Hexagonal KNbTe2 from first principles

This crystal was modelled from KNbS2 (P63/mmc) by replacing S by Te.

How was it computed?
VASP relaxed the cell in r2SCAN, with PBE PAW potentials (K_sv, Nb_sv, Te), a 450 eV cutoff, Gaussian smearing of 0.02 eV. That geometry also served for the hybrid HSE06 (VASP).

Computing times, on virtual CPUs of a shared Intel Xeon server
Method | k-points | One run
r2SCAN (VASP) | 8×8×2 | 3.1 min on 1 CPU
TPSS (VASP) | 8×8×2 | 28 min on 1 CPU
HSE06 (VASP) | 5×5×1 | 5.8 min on 4 CPUs
DD-r2SCANH (VASP) | 5×5×1 | 4 min on 4 CPUs
One run is the wall time to compute the 8-atom cell from scratch, at fixed geometry with those k-points, plus any analysis of its bands, orbitals and charges, which differs between methods. One run of DD-r2SCANH (VASP) leaves out the run for its permittivity.

Spin-orbit coupling is left out of the properties listed below, though the crystal holds Te. For the thermal conductivity, force constants were fitted to randomly displaced supercells, with k-meshes of their own, for the phonons' Boltzmann equation with three-phonon, four-phonon and isotope scattering. The crystal is perfect, ordered and at its 0 K volume, and conduction and scattering by electrons are left out. With r2SCAN or PBEsol, half of about 90 measured crystals came within a fifth and nine in ten within a factor of 2, not counting the softest and most anharmonic, for which no value is given. Where no program gave Born charges under r2SCAN, PBEsol's were used, which in eleven tests changed a value by up to 4%. A learned potential lacks long-range dipole forces, and is typically 10 to 25% from DFT.

Where are the atoms?
data_KNbTe2
_symmetry_space_group_name_H-M 'P63/mmc'
_symmetry_Int_Tables_number 194
_cell_length_a 3.871
_cell_length_b 3.871
_cell_length_c 17.487
_cell_angle_alpha 90
_cell_angle_beta 90
_cell_angle_gamma 120
loop_
_atom_site_label
_atom_site_fract_x
_atom_site_fract_y
_atom_site_fract_z
Te1 0.3333 0.6667 0.1505
K1 0 0 0
Nb1 0 0 0.25

What is known of its stability?
At 0 K, r2SCAN finds no imaginary vibration at the zone centre.

What does the calculation predict?
Band gap (eV): r2SCAN gives 0.76, HSE06 gives 0.99
Formation energy (eV/atom): r2SCAN gives −0.790
Volume per atom (Å³): r2SCAN gives 28.36
Mean lattice thermal conductivity at 300 K (W/(m K)): r2SCAN gives 5.30

In r2SCAN the gap is indirect; the valence edge is mainly Nb d; the conduction edge is mainly Nb d.